Relaxed structures: HInO2

In HInO2, every In atom was replaced by Al, Ga or Au. Each began in the structure of HInO2, and the atoms and the lattice relaxed within its symmetry.

HAuO2 (Pmn21), unstable to distortion according to a learned potential, relaxed in r2SCAN (VASP) (doubtful: the cell's symmetry or starting geometry may have kept it from a lower structure):
{"group": "Pmn2_1", "cell": {"a": 3.588, "b": 4.386, "c": 5.113}, "sites": [["Au", "2a", 0, 0.2727, 0.004], ["H", "2a", 0, 0.1966, 0.4783], ["O", "2a", 0, 0.0221, 0.3467], ["O", "2a", 0, 0.4939, 0.653]]}

HAuO2 (Pmn21), held on the lattice of HInO2, relaxed in r2SCAN (VASP):
{"group": "Pmn2_1", "cell": {"a": 3.299, "b": 4.596, "c": 5.301}, "sites": [["Au", "2a", 0, 0.2696, 0.0005], ["H", "2a", 0, 0.1959, 0.4926], ["O", "2a", 0, 0.48, 0.5708], ["O", "2a", 0, 0.9799, 0.4181]]}

HAuO2 (Pmn21), held on the lattice of HInO2, relaxed in PBE (VASP):
{"group": "Pmn2_1", "cell": {"a": 3.337, "b": 4.642, "c": 5.373}, "sites": [["Au", "2a", 0, 0.2675, 0.9993], ["H", "2a", 0, 0.1959, 0.4926], ["O", "2a", 0, 0.4833, 0.576], ["O", "2a", 0, 0.983, 0.4141]]}
